Relaxed structures: TiNb2Cu

One point defect at a time was put into TiNb2Cu: Ti-on-Nb antisite (next to 4 Cu, 8 Nb and 2 Ti); Ti-on-Nb antisite (next to 2 Cu, 8 Nb and 4 Ti); H interstitial. The perfect cell has 32 atoms. Its lattice was held, and the atoms relaxed.

A neutral Ti-on-Nb antisite (next to 4 Cu, 8 Nb and 2 Ti) in TiNb2Cu (P4mm), 32-atom cell, relaxed in r2SCAN:
{"group": "I4mm", "cell": {"a": 9.303, "c": 11.958}, "sites": [["Cu", "8d", 0, 0.2461, 0.1213], ["Cu", "8d", 0, 0.2512, 0.6223], ["Nb", "2a", 0, 0, 0.7461], ["Nb", "4b", 0, 0.5, 0.2487], ["Nb", "8c", 0.2478, 0.2478, 0.247], ["Nb", "8d", 0, 0.2498, 0.3735], ["Nb", "8d", 0, 0.2502, 0.873], ["Ti", "2a", 0, 0, 0.2457], ["Ti", "2a", 0, 0, 0.5015], ["Ti", "2a", 0, 0, 0.9989], ["Ti", "4b", 0, 0.5, 0.002], ["Ti", "8c", 0.2492, 0.2492, 0.501]]}

A neutral Ti-on-Nb antisite (next to 4 Cu, 8 Nb and 2 Ti) in TiNb2Cu (P4mm), 32-atom cell, relaxed in PBEsol:
{"group": "I4mm", "cell": {"a": 9.239, "c": 11.819}, "sites": [["Cu", "8d", 0, 0.246, 0.1214], ["Cu", "8d", 0, 0.251, 0.6221], ["Nb", "2a", 0, 0, 0.7461], ["Nb", "4b", 0, 0.5, 0.2481], ["Nb", "8c", 0.2481, 0.2481, 0.2469], ["Nb", "8d", 0, 0.2497, 0.3736], ["Nb", "8d", 0, 0.2502, 0.8734], ["Ti", "2a", 0, 0, 0.2461], ["Ti", "2a", 0, 0, 0.5016], ["Ti", "2a", 0, 0, 0.999], ["Ti", "4b", 0, 0.5, 0.0017], ["Ti", "8c", 0.2493, 0.2493, 0.501]]}

A neutral Ti-on-Nb antisite (next to 2 Cu, 8 Nb and 4 Ti) in TiNb2Cu (P4mm), 32-atom cell, relaxed in r2SCAN:
{"group": "I4mm", "cell": {"a": 9.303, "c": 11.958}, "sites": [["Cu", "2a", 0, 0, 0.1251], ["Cu", "2a", 0, 0, 0.6185], ["Cu", "4b", 0, 0.5, 0.1214], ["Cu", "8c", 0.2498, 0.2498, 0.6215], ["Nb", "2a", 0, 0, 0.874], ["Nb", "4b", 0, 0.5, 0.3727], ["Nb", "8c", 0.2472, 0.2472, 0.3733], ["Nb", "8d", 0, 0.2491, 0.7478], ["Nb", "8d", 0, 0.2518, 0.2463], ["Ti", "2a", 0, 0, 0.3736], ["Ti", "8d", 0, 0.2507, 0.0004], ["Ti", "8d", 0, 0.2526, 0.5024]]}

A neutral Ti-on-Nb antisite (next to 2 Cu, 8 Nb and 4 Ti) in TiNb2Cu (P4mm), 32-atom cell, relaxed in PBEsol:
{"group": "I4mm", "cell": {"a": 9.239, "c": 11.819}, "sites": [["Cu", "2a", 0, 0, 0.1244], ["Cu", "2a", 0, 0, 0.6187], ["Cu", "4b", 0, 0.5, 0.1214], ["Cu", "8c", 0.2498, 0.2498, 0.6214], ["Nb", "2a", 0, 0, 0.8743], ["Nb", "4b", 0, 0.5, 0.3731], ["Nb", "8c", 0.2479, 0.2479, 0.3735], ["Nb", "8d", 0, 0.2493, 0.7475], ["Nb", "8d", 0, 0.2512, 0.2465], ["Ti", "2a", 0, 0, 0.3733], ["Ti", "8d", 0, 0.2507, 0.0007], ["Ti", "8d", 0, 0.252, 0.5019]]}

A neutral H interstitial in TiNb2Cu (P4mm), 32-atom cell, relaxed in r2SCAN:
{"group": "Fmm2", "cell": {"a": 13.157, "b": 13.157, "c": 11.958}, "sites": [["Cu", "8d", 0.1267, 0, 0.4968], ["Cu", "8d", 0.1267, 0, 0.9968], ["Cu", "16e", 0.1256, 0.2484, 0.9962], ["H", "4a", 0, 0, 0.325], ["Nb", "8c", 0, 0.1254, 0.6223], ["Nb", "8c", 0, 0.1255, 0.1197], ["Nb", "8d", 0.1251, 0, 0.7474], ["Nb", "8d", 0.1276, 0, 0.2472], ["Nb", "16e", 0.1247, 0.2498, 0.748], ["Nb", "16e", 0.2489, 0.1261, 0.6213], ["Ti", "8c", 0, 0.1237, 0.8757], ["Ti", "8c", 0, 0.1309, 0.3797], ["Ti", "16e", 0.2498, 0.1249, 0.8751]]}

A neutral H interstitial in TiNb2Cu (P4mm), 32-atom cell, relaxed in PBEsol:
{"group": "Fmm2", "cell": {"a": 13.065, "b": 13.065, "c": 11.819}, "sites": [["Cu", "8d", 0.1257, 0, 0.4964], ["Cu", "8d", 0.1264, 0, 0.9967], ["Cu", "16e", 0.1259, 0.2481, 0.9961], ["H", "4a", 0, 0, 0.3257], ["Nb", "8c", 0, 0.1253, 0.12], ["Nb", "8c", 0, 0.1257, 0.6221], ["Nb", "8d", 0.125, 0, 0.7476], ["Nb", "8d", 0.1278, 0, 0.2473], ["Nb", "16e", 0.1248, 0.2497, 0.7483], ["Nb", "16e", 0.2487, 0.1259, 0.621], ["Ti", "8c", 0, 0.1237, 0.8758], ["Ti", "8c", 0, 0.1313, 0.3796], ["Ti", "16e", 0.2499, 0.1248, 0.875]]}
